Computed properties of Pt3Zn3Sn2 (P-6m2)

The starting structure is that of Cu3Sn (P6_3/mmc), with Cu replaced by equal parts of Pt and Zn in one ordered arrangement.

Method
VASP relaxed the cell in PBEsol, with PBE PAW potentials (Zn, Sn_d, Pt), a 450 eV cutoff, Gaussian smearing of 0.1 eV. A copy was also relaxed with the machine-learned potential PET-OMat-S.

Computing times, on virtual CPUs of a shared server
Method | k-points | One run
PBEsol (VASP) | 7×7×9 | not given
r2SCAN (GPAW) | 7×7×9 | 9 min on 4 CPUs
PET-OMat-S | n/a | under 1 s on 1 CPU
One run is the wall time to compute the 8-atom cell from scratch, at fixed geometry with those k-points, plus any analysis of its bands, orbitals and charges, which differs between methods.

A machine-learned potential finds that this structure, once disturbed, distorts and gains at least 16 meV per atom. The density of states is a broadened average over interpolated bands, and can be 20% or more from the value at the Fermi level itself.

Properties
Method | Formation energy (eV/atom) | Volume per atom (Å³) | Density of states at E_F (states/eV per atom)
PBEsol | −0.277 | 16.52 | 0.35
PET-OMat-S | −0.271 | 17.30 | n/a

It has no band gap in PBEsol.

Stability
At 0 K, PET-OMat-S finds it unstable against strain.

Structure
The crystal is hexagonal (P-6m2). Its primitive cell in POSCAR format:
Pt3Zn3Sn2
1.0
3.0296 -5.2474 0
3.0296 5.2474 0
0 0 4.1572
Zn Sn Pt
3 2 3
Direct
0.8171 0.1829 0.5
0.8171 0.6343 0.5
0.3657 0.1829 0.5
0 0 0
0.3333 0.6667 0.5
0.9906 0.4953 0
0.5047 0.0094 0
0.5047 0.4953 0